Computed properties of Fe6PtPd5 (P4/mmm)

The starting structure is that of FePd (P4/mmm), with 1/6 of the Pd replaced by Pt in one ordered arrangement.

Structure relaxed by PBE in the program VASP. Also run on that structure: r2SCAN (VASP). Relaxed separately: the machine-learned potential MACE-MPA-0.

Computing times, on virtual CPUs of a shared server
Method | k-points | One run
PBE (VASP) | 11×11×2 | 4.3 min on 8 CPUs
r2SCAN (VASP) | 11×11×2 | 23 min on 8 CPUs
MACE-MPA-0 | n/a | under 1 s on 1 CPU
One run is the wall time to compute the 12-atom cell from scratch, at fixed geometry with those k-points, plus any analysis of its bands, orbitals and charges, which differs between methods.

The density of states is a broadened average over interpolated bands, and can be 20% or more from the value at the Fermi level itself. The spins were started parallel, and another order may lie lower. The k-mesh alone can make changes of about 3% in the density of states, so its trend here is hardly resolved.

Property | PBE | MACE-MPA-0 | r2SCAN
Formation energy (eV/atom) | −0.086 | −0.082 | n/a
Spin moment per atom (μB) | 1.63 | n/a | 1.74
Volume per atom (Å³) | 13.85 | 14.04 | n/a
Bulk modulus (GPa) | n/a | 173 | n/a
Density of states within 0.4 eV of E_F (states/eV per atom) | 0.77 | n/a | 0.64

It has no band gap in PBE, and the states at the Fermi level are mainly Fe d. Local-orbital PBE in the program CP2K has no result, as it didn't converge within the allowed steps.

At 0 K, MACE-MPA-0 finds no imaginary vibration at the zone centre.

data_Fe6PtPd5
_symmetry_space_group_name_H-M 'P4/mmm'
_symmetry_Int_Tables_number 123
_cell_length_a 2.708
_cell_length_b 2.708
_cell_length_c 22.658
_cell_angle_alpha 90
_cell_angle_beta 90
_cell_angle_gamma 90
loop_
_atom_site_label
_atom_site_fract_x
_atom_site_fract_y
_atom_site_fract_z
Fe1 0 0 0.0832
Fe2 0 0 0.2498
Fe3 0 0 0.4166
Pd1 0.5 0.5 0
Pd2 0.5 0.5 0.1665
Pd3 0.5 0.5 0.3328
Pt1 0.5 0.5 0.5